Mn3FeSiO7 (P63)

The starting structure is that of Mn4SiO7 (P63), with the Mn on one of its sites replaced by Fe.

Method
VASP relaxed the atoms and the lattice in PBE+U, with PBE PAW potentials (O, Si, Mn_pv, Fe_pv), a 520 eV cutoff, Gaussian smearing of 0.05 eV, U = 3.9 eV on Mn d, U = 5.3 eV on Fe d and 3×3×5 k-points along the computed cell's own vectors. r2SCAN was run once at that geometry, with no U, from the same starting spins. The spins are collinear and spin–orbit coupling is left out, so no moment has an orbital part. An atom's moment is the part within a sphere round it, so the atoms' moments needn't add up to the cell's. In a test, such moments on V to Ni lay typically 0.2 to 0.4 μB from measured ordered moments. In a test, a search of spin orders like the one below ended with antiparallel spins for three in four known antiferromagnets, and with parallel ones for seven in eight ferromagnets.

Computing times, on virtual CPUs of a shared Intel Xeon server
Method | k-points | Work | Runs | Total CPU time
PBE+U (VASP) | 3×3×5 | 1 cell of 24 atoms, relaxed | 6 | 1.7 h
r2SCAN (VASP) | 3×3×5 | 1 cell of 24 atoms, fixed geometry | 1 | 44 min
A total includes any relaxation, mostly from another method's geometry, and further runs for band edges, spin states, other properties or references, whose cells and meshes can differ.

In a metal, r2SCAN tends to overstate moments. The PBE+U formation energy is against the pure elements, each relaxed by the same method but with no U on Mn or Fe. It includes the fitted corrections of Wang et al. (2021) that the Materials Project uses: −0.687 eV for each O, −1.668 eV for each Mn and −2.256 eV for each Fe. In a test on known compounds, such values lay typically 0.05 eV per atom from measured enthalpies, and over 0.18 in one case of ten. It doesn't show whether the crystal is stable against other compounds.

Structure
The crystal is hexagonal, P63 (No. 173), with a = 8.077 Å, c = 4.961 Å. These and the sites are of the conventional cell, and the computed one has 24 atoms.

Element | Site | Position | Spin moment in PBE+U (μB) | Spin moment in r2SCAN (μB)
O | 2b | 2/3, 1/3, 0.2290 | 0.02 | 0.04
O | 6c | 0.2223, 0.1624, 0.2388 | 0.15 | 0.17
O | 6c | 0.1260, 0.5141, 0.2045 | 0.03 | 0.07
Si | 2b | 1/3, 2/3, 0.0611 | 0.02 | 0.02
Mn | 6c | 0.2917, 0.4050, 0.4945 | 4.50 | 4.36
Fe | 2a | 0, 0, 0.4886 | 4.23 | 3.85

Results
Property | Method and value
Net spin moment of the 24-atom cell | PBE+U gives 38.00 μB, r2SCAN gives 36.80 μB
Formation energy | PBE+U gives −2.196 eV/atom
Volume | PBE+U gives 11.68 Å³ per atom

In PBE+U the state given has parallel spins, and no gap or one of under 0.1 eV. Its spins started with sizes of 5 μB on Mn and 5 μB on Fe. The crystal was first relaxed from a start with parallel spins, and two other patterns of signs were then tried at that geometry. The first state is the one given. The nearest other had antiparallel spins that cancel, and lay 11 meV per atom of Fe or Mn above it. An order that wasn't tried may lie lower. The relaxation kept the symmetry of the atoms and their starting spins. Any distortions of under 0.02 Å were then averaged out. r2SCAN reached another spin state than PBE+U did.